Relaxed structures: SrCaTe4

One point defect at a time was put into SrCaTe4: Ca vacancy; Sr vacancy; Ca-on-Te antisite. The perfect cell has 24 atoms. Its lattice was held, and the atoms relaxed.

SrCaTe4 (P4/nbm), relaxed in AM05 (SIESTA):
{"group": "P4/nbm", "origin": 2, "cell": {"a": 6.884, "c": 8.218}, "sites": [["Ca", "2b", 0.25, 0.25, 0.5], ["Sr", "2a", 0.25, 0.25, 0], ["Te", "8m", 0.1039, 0.6039, 0.2619]]}

A neutral Ca vacancy in SrCaTe4 (P4/nbm), 24-atom cell, relaxed in r2SCAN (VASP):
{"group": "I422", "cell": {"a": 9.864, "c": 16.495}, "sites": [["Ca", "2b", 0, 0, 0.5], ["Ca", "4c", 0, 0.5, 0], ["Sr", "4d", 0, 0.5, 0.25], ["Sr", "4e", 0, 0, 0.239], ["Te", "16k", 0.1075, 0.2561, 0.1169], ["Te", "16k", 0.1104, 0.2456, 0.622]]}

A neutral Ca vacancy in SrCaTe4 (P4/nbm), 24-atom cell, relaxed in PBEsol (VASP):
{"group": "I422", "cell": {"a": 9.668, "c": 16.287}, "sites": [["Ca", "2b", 0, 0, 0.5], ["Ca", "4c", 0, 0.5, 0], ["Sr", "4d", 0, 0.5, 0.25], ["Sr", "4e", 0, 0, 0.2419], ["Te", "16k", 0.1037, 0.2522, 0.1157], ["Te", "16k", 0.1069, 0.2473, 0.6209]]}

A neutral Ca vacancy in SrCaTe4 (P4/nbm), 24-atom cell, relaxed in MS0 (VASP):
{"group": "I422", "cell": {"a": 9.839, "c": 16.679}, "sites": [["Ca", "2b", 0, 0, 0.5], ["Ca", "4c", 0, 0.5, 0], ["Sr", "4d", 0, 0.5, 0.25], ["Sr", "4e", 0, 0, 0.2393], ["Te", "16k", 0.1078, 0.2567, 0.1173], ["Te", "16k", 0.1096, 0.2459, 0.6219]]}

A neutral Ca vacancy in SrCaTe4 (P4/nbm), 24-atom cell, relaxed in AM05 (SIESTA):
{"group": "I422", "cell": {"a": 9.735, "c": 16.436}, "sites": [["Ca", "2b", 0, 0, 0.5], ["Ca", "4c", 0, 0.5, 0], ["Sr", "4d", 0, 0.5, 0.25], ["Sr", "4e", 0, 0, 0.241], ["Te", "16k", 0.1032, 0.2542, 0.116], ["Te", "16k", 0.1057, 0.2465, 0.6215]]}

A neutral Sr vacancy in SrCaTe4 (P4/nbm), 24-atom cell, relaxed in r2SCAN (VASP):
{"group": "I422", "cell": {"a": 9.864, "c": 16.495}, "sites": [["Ca", "4d", 0, 0.5, 0.25], ["Ca", "4e", 0, 0, 0.2397], ["Sr", "2b", 0, 0, 0.5], ["Sr", "4c", 0, 0.5, 0], ["Te", "16k", 0.1074, 0.2523, 0.8724], ["Te", "16k", 0.1102, 0.2472, 0.3674]]}

A neutral Sr vacancy in SrCaTe4 (P4/nbm), 24-atom cell, relaxed in PBEsol (VASP):
{"group": "I422", "cell": {"a": 9.668, "c": 16.287}, "sites": [["Ca", "4d", 0, 0.5, 0.25], ["Ca", "4e", 0, 0, 0.2426], ["Sr", "2b", 0, 0, 0.5], ["Sr", "4c", 0, 0.5, 0], ["Te", "16k", 0.1034, 0.2489, 0.8727], ["Te", "16k", 0.1071, 0.248, 0.3673]]}

A neutral Sr vacancy in SrCaTe4 (P4/nbm), 24-atom cell, relaxed in MS0 (VASP):
{"group": "I422", "cell": {"a": 9.839, "c": 16.679}, "sites": [["Ca", "4d", 0, 0.5, 0.25], ["Ca", "4e", 0, 0, 0.2405], ["Sr", "2b", 0, 0, 0.5], ["Sr", "4c", 0, 0.5, 0], ["Te", "16k", 0.107, 0.2529, 0.8719], ["Te", "16k", 0.1103, 0.2468, 0.3673]]}

A neutral Sr vacancy in SrCaTe4 (P4/nbm), 24-atom cell, relaxed in AM05 (SIESTA):
{"group": "I422", "cell": {"a": 9.735, "c": 16.436}, "sites": [["Ca", "4d", 0, 0.5, 0.25], ["Ca", "4e", 0, 0, 0.2417], ["Sr", "2b", 0, 0, 0.5], ["Sr", "4c", 0, 0.5, 0], ["Te", "16k", 0.1031, 0.2509, 0.8726], ["Te", "16k", 0.1056, 0.2476, 0.3669]]}

A neutral Ca-on-Te antisite in SrCaTe4 (P4/nbm), 24-atom cell, relaxed in r2SCAN (VASP):
24
Lattice="-6.9748 6.9748 0 -6.9748 -6.9748 0 6.9748 0 8.2477" pbc="T T T"
Sr -7.094 0.107 0.07
Sr -3.594 3.607 0.07
Te -6.11 -4.352 2.049
Te -8.11 -2.352 2.122
Te -5.578 2.091 2.112
Te -4.087 -1.37 2.151
Te -2.118 0.6 2.151
Te -9.326 1.594 2.156
Te -5.082 5.839 2.156
Ca -0.632 -2.855 2.91
Ca -6.995 0.058 3.982
Ca -3.545 3.508 3.982
Ca -3.848 -3.666 4.248
Ca 0.179 0.361 4.248
Te -4.447 0.96 5.903
Te -1.056 -4.408 5.999
Te 0.92 -2.431 5.999
Te -2.472 -1.016 5.999
Te -6.075 -2.415 6.075
Te -1.072 2.588 6.075
Te -2.514 6.002 6.057
Te 2.498 0.989 6.313
Sr -6.893 0.133 8.073
Sr -3.62 3.405 8.073

A neutral Ca-on-Te antisite in SrCaTe4 (P4/nbm), 24-atom cell, relaxed in PBEsol (VASP):
24
Lattice="-6.8363 6.8363 0 -6.8363 -6.8363 0 6.8363 0 8.1433" pbc="T T T"
Sr -6.944 0.071 0.067
Sr -3.489 3.526 0.067
Te -5.945 -4.309 2.03
Te -7.956 -2.298 2.106
Te -4.087 -1.318 2.134
Te -2.1 0.668 2.134
Te -9.161 1.536 2.135
Te -5.517 2.099 2.072
Te -4.954 5.743 2.135
Ca -0.695 -2.723 2.892
Ca -6.835 0.037 3.923
Ca -3.456 3.416 3.923
Ca -3.77 -3.597 4.209
Ca 0.179 0.352 4.209
Te -4.353 0.935 5.803
Te -1.041 -4.365 5.905
Te 0.947 -2.377 5.905
Te -2.366 -1.052 5.856
Te -5.935 -2.34 6.008
Te -1.079 2.517 6.008
Te -2.438 5.856 5.977
Te 2.433 0.985 6.263
Sr -6.764 0.128 7.979
Sr -3.546 3.346 7.979

A neutral Ca-on-Te antisite in SrCaTe4 (P4/nbm), 24-atom cell, relaxed in MS0 (VASP):
24
Lattice="-6.9572 6.9572 0 -6.9572 -6.9572 0 6.9572 0 8.3394" pbc="T T T"
Sr -7.08 0.109 0.075
Sr -3.588 3.602 0.075
Te -6.095 -4.341 2.079
Te -8.084 -2.352 2.144
Te -5.571 2.093 2.136
Te -4.065 -1.381 2.184
Te -2.097 0.587 2.184
Te -9.308 1.586 2.176
Te -5.064 5.829 2.176
Ca -0.673 -2.806 2.904
Ca -6.982 0.055 4.026
Ca -3.534 3.503 4.026
Ca -3.839 -3.673 4.304
Ca 0.194 0.361 4.304
Te -4.429 0.95 5.959
Te -1.056 -4.395 6.058
Te -6.064 -2.404 6.145
Te 0.917 -2.422 6.058
Te -2.457 -1.021 6.053
Te -1.075 2.586 6.145
Te -2.502 5.98 6.14
Te 2.498 0.981 6.395
Sr -6.867 0.143 8.163
Sr -3.622 3.389 8.163

A neutral Ca-on-Te antisite in SrCaTe4 (P4/nbm), 24-atom cell, relaxed in AM05 (SIESTA):
24
Lattice="-6.8836 6.8836 0 -6.8836 -6.8836 0 6.8836 0 8.2181" pbc="T T T"
Sr -6.998 0.075 0.067
Sr -3.517 3.556 0.067
Te -5.978 -4.348 2.051
Te -8.02 -2.305 2.121
Te -5.558 2.116 2.09
Te -4.111 -1.347 2.156
Te -2.095 0.669 2.156
Te -9.227 1.564 2.158
Te -5.006 5.785 2.158
Ca -0.697 -2.745 2.921
Ca -6.874 0.038 3.953
Ca -3.479 3.432 3.953
Ca -3.799 -3.622 4.25
Ca 0.18 0.357 4.25
Te -2.372 -1.07 5.916
Te -4.386 0.944 5.867
Te -1.046 -4.41 5.955
Te 0.969 -2.396 5.955
Te -2.457 5.899 6.024
Te -5.974 -2.345 6.061
Te -1.096 2.532 6.061
Te 2.437 1.005 6.321
Sr -6.815 0.127 8.054
Sr -3.569 3.373 8.054
